Relaxed structures: TaSSe

Sheets with different numbers of (0001) layers were taken from layered TaSSe, stacked as in the bulk. Each sheet stands free in vacuum, and its atoms and in-plane lattice relaxed.

A sheet of TaSSe (P63mc), 2 layers, relaxed in PBE+D3(BJ) (GPAW):
6
Lattice="3.3676 0 0 -1.6838 2.9164 0 0 0 22.287" pbc="T T F"
S 1.684 0.972 6.491
Ta 0 0 8.016
Se 1.684 0.972 9.74
S 0 1.944 12.547
Ta 0 0 14.058
Se 0 1.944 15.793

A sheet of TaSSe (P63mc), 4 layers, relaxed in PBE+D3(BJ) (GPAW):
12
Lattice="3.3645 0 0 -1.6822 2.9137 0 0 0 34.3669" pbc="T T F"
S 1.682 0.971 6.494
Ta 0 0 8.021
Se 1.682 0.971 9.745
S 0 1.942 12.542
Ta 0 0 14.059
Se 0 1.942 15.785
S 1.682 0.971 18.578
Ta 0 0 20.095
Se 1.682 0.971 21.823
S 0 1.942 24.622
Ta 0 0 26.134
Se 0 1.942 27.871
